Relaxed structures: SrZnIn3

In SrZnIn3, a fraction x of the In atoms was replaced by Ga. Every composition used one cell of 10 atoms with 6 of these sites, and the atoms and the lattice relaxed.

SrZnIn3 (Fmm2), relaxed in r2SCAN (our DFT code):
{"group": "Fmm2", "cell": {"a": 6.541, "b": 6.543, "c": 12.116}, "sites": [["In", "4a", 0, 0, 0.607], ["In", "8b", 0.25, 0.25, 0.2621], ["Sr", "4a", 0, 0, 0.9979], ["Zn", "4a", 0, 0, 0.3906]]}

SrZnIn3 (Fmm2), relaxed in PBEsol (our DFT code):
{"group": "Fmm2", "cell": {"a": 6.488, "b": 6.489, "c": 11.989}, "sites": [["In", "4a", 0, 0, 0.6065], ["In", "8b", 0.25, 0.25, 0.2623], ["Sr", "4a", 0, 0, 0.9982], ["Zn", "4a", 0, 0, 0.3903]]}

SrZnIn3 (Fmm2), relaxed in vdW-DF3-opt1 (Quantum ESPRESSO):
{"group": "Fmm2", "cell": {"a": 6.516, "b": 6.518, "c": 11.95}, "sites": [["In", "4a", 0, 0, 0.6064], ["In", "8b", 0.25, 0.25, 0.2625], ["Sr", "4a", 0, 0, 0.9985], ["Zn", "4a", 0, 0, 0.3899]]}

SrZnIn3 (Fmm2), relaxed in r2SCAN+SOC (our DFT code):
{"group": "Fmm2", "cell": {"a": 6.538, "b": 6.541, "c": 12.107}, "sites": [["In", "4a", 0, 0, 0.6071], ["In", "8b", 0.25, 0.25, 0.2621], ["Sr", "4a", 0, 0, 0.9979], ["Zn", "4a", 0, 0, 0.3906]]}

SrZnIn3 (Fmm2), relaxed in HSE06 (our DFT code):
{"group": "Fmm2", "cell": {"a": 6.558, "b": 6.56, "c": 12.232}, "sites": [["In", "4a", 0, 0, 0.6077], ["In", "8b", 0.25, 0.25, 0.2613], ["Sr", "4a", 0, 0, 0.9977], ["Zn", "4a", 0, 0, 0.3918]]}

Sr2Zn2In5Ga (Amm2), relaxed in PBEsol (our DFT code):
{"group": "Amm2", "cell": {"a": 6.457, "b": 6.442, "c": 11.688}, "sites": [["Ga", "2a", 0, 0, 0.6071], ["In", "2b", 0.5, 0, 0.1073], ["In", "8f", 0.2417, 0.2459, 0.7591], ["Sr", "2a", 0, 0, 0.0035], ["Sr", "2b", 0.5, 0, 0.5007], ["Zn", "2a", 0, 0, 0.3977], ["Zn", "2b", 0.5, 0, 0.8869]]}

Sr2Zn2In5Ga (Amm2), relaxed in r2SCAN+SOC (our DFT code):
{"group": "Amm2", "cell": {"a": 6.495, "b": 6.479, "c": 11.834}, "sites": [["Ga", "2a", 0, 0, 0.6074], ["In", "2b", 0.5, 0, 0.1078], ["In", "8f", 0.242, 0.2454, 0.7588], ["Sr", "2a", 0, 0, 0.0029], ["Sr", "2b", 0.5, 0, 0.5], ["Zn", "2a", 0, 0, 0.398], ["Zn", "2b", 0.5, 0, 0.888]]}

Sr2Zn2In3Ga3 (C2), relaxed in PBEsol (our DFT code):
{"group": "C2", "cell": {"a": 6.345, "b": 11.313, "c": 6.354, "beta": 90.23}, "sites": [["Ga", "2b", 0, 0.8905, 0.5], ["Ga", "4c", 0.2425, 0.7398, 0.7397], ["In", "2a", 0, 0.3861, 0], ["In", "4c", 0.2424, 0.7415, 0.2632], ["Sr", "2a", 0, 0.0013, 0], ["Sr", "2b", 0, 0.4961, 0.5], ["Zn", "2a", 0, 0.6167, 0], ["Zn", "2b", 0, 0.1074, 0.5]]}

Sr2Zn2In3Ga3 (C2), relaxed in vdW-DF3-opt1 (Quantum ESPRESSO):
{"group": "C2", "cell": {"a": 6.362, "b": 11.296, "c": 6.372, "beta": 90.27}, "sites": [["Ga", "2b", 0, 0.8904, 0.5], ["Ga", "4c", 0.2428, 0.7395, 0.7397], ["In", "2a", 0, 0.3864, 0], ["In", "4c", 0.2428, 0.7414, 0.263], ["Sr", "2a", 0, 0.0013, 0], ["Sr", "2b", 0, 0.4961, 0.5], ["Zn", "2a", 0, 0.6171, 0], ["Zn", "2b", 0, 0.1073, 0.5]]}

Sr2Zn2In3Ga3 (C2), relaxed in r2SCAN+SOC (our DFT code):
{"group": "C2", "cell": {"a": 6.398, "b": 11.401, "c": 6.407, "beta": 90.34}, "sites": [["Ga", "2b", 0, 0.8903, 0.5], ["Ga", "4c", 0.2413, 0.7401, 0.7386], ["In", "2a", 0, 0.3846, 0], ["In", "4c", 0.2411, 0.7417, 0.2639], ["Sr", "2a", 0, 0.0021, 0], ["Sr", "2b", 0, 0.4962, 0.5], ["Zn", "2a", 0, 0.6162, 0], ["Zn", "2b", 0, 0.1075, 0.5]]}

Sr2Zn2In3Ga3 (C2), relaxed in HSE06 (our DFT code):
{"group": "C2", "cell": {"a": 6.367, "b": 11.686, "c": 6.389, "beta": 90.6}, "sites": [["Ga", "2b", 0, 0.8898, 0.5], ["Ga", "4c", 0.2421, 0.7406, 0.7406], ["In", "2a", 0, 0.3855, 0], ["In", "4c", 0.2418, 0.7429, 0.2625], ["Sr", "2a", 0, 0.0028, 0], ["Sr", "2b", 0, 0.4983, 0.5], ["Zn", "2a", 0, 0.6122, 0], ["Zn", "2b", 0, 0.1048, 0.5]]}

Sr2Zn2InGa5 (C2), relaxed in PBEsol (our DFT code):
{"group": "C2", "cell": {"a": 6.191, "b": 10.95, "c": 6.169, "beta": 90.06}, "sites": [["Ga", "2a", 0, 0.4937, 0], ["Ga", "2b", 0, 0.4945, 0.5], ["Ga", "2b", 0, 0.9935, 0.5], ["Ga", "4c", 0.2417, 0.6354, 0.2594], ["In", "2a", 0, 0.9935, 0], ["Sr", "4c", 0.2493, 0.2461, 0.2495], ["Zn", "4c", 0.241, 0.3612, 0.7398]]}

Sr2Zn2InGa5 (C2), relaxed in r2SCAN+SOC (our DFT code):
{"group": "C2", "cell": {"a": 6.23, "b": 11.043, "c": 6.215, "beta": 90.13}, "sites": [["Ga", "2a", 0, 0.4939, 0], ["Ga", "2a", 0, 0.9947, 0], ["Ga", "2b", 0, 0.9937, 0.5], ["Ga", "4c", 0.2418, 0.1346, 0.7595], ["In", "2b", 0, 0.4937, 0.5], ["Sr", "4c", 0.2495, 0.7466, 0.7496], ["Zn", "4c", 0.2415, 0.861, 0.2398]]}

SrZnGa3 (Fmm2), relaxed in r2SCAN (our DFT code):
{"group": "Fmm2", "cell": {"a": 6.126, "b": 6.147, "c": 10.883}, "sites": [["Ga", "4a", 0, 0, 0.3822], ["Ga", "8b", 0.25, 0.25, 0.2439], ["Sr", "4a", 0, 0, 0.9969], ["Zn", "4a", 0, 0, 0.6133]]}

SrZnGa3 (Fmm2), relaxed in PBEsol (our DFT code):
{"group": "Fmm2", "cell": {"a": 6.081, "b": 6.1, "c": 10.804}, "sites": [["Ga", "4a", 0, 0, 0.3831], ["Ga", "8b", 0.25, 0.25, 0.2437], ["Sr", "4a", 0, 0, 0.9965], ["Zn", "4a", 0, 0, 0.6132]]}

SrZnGa3 (Fmm2), relaxed in vdW-DF3-opt1 (Quantum ESPRESSO):
{"group": "Fmm2", "cell": {"a": 6.093, "b": 6.113, "c": 10.784}, "sites": [["Ga", "4a", 0, 0, 0.3834], ["Ga", "8b", 0.25, 0.25, 0.2436], ["Sr", "4a", 0, 0, 0.9965], ["Zn", "4a", 0, 0, 0.6133]]}

SrZnGa3 (Fmm2), relaxed in r2SCAN+SOC (our DFT code):
{"group": "Fmm2", "cell": {"a": 6.128, "b": 6.144, "c": 10.885}, "sites": [["Ga", "4a", 0, 0, 0.3822], ["Ga", "8b", 0.25, 0.25, 0.2439], ["Sr", "4a", 0, 0, 0.9969], ["Zn", "4a", 0, 0, 0.6133]]}

SrZnGa3 (Fmm2), relaxed in HSE06 (our DFT code):
{"group": "Fmm2", "cell": {"a": 6.145, "b": 6.165, "c": 11.083}, "sites": [["Ga", "4a", 0, 0, 0.3823], ["Ga", "8b", 0.25, 0.25, 0.2448], ["Sr", "4a", 0, 0, 0.9972], ["Zn", "4a", 0, 0, 0.6112]]}
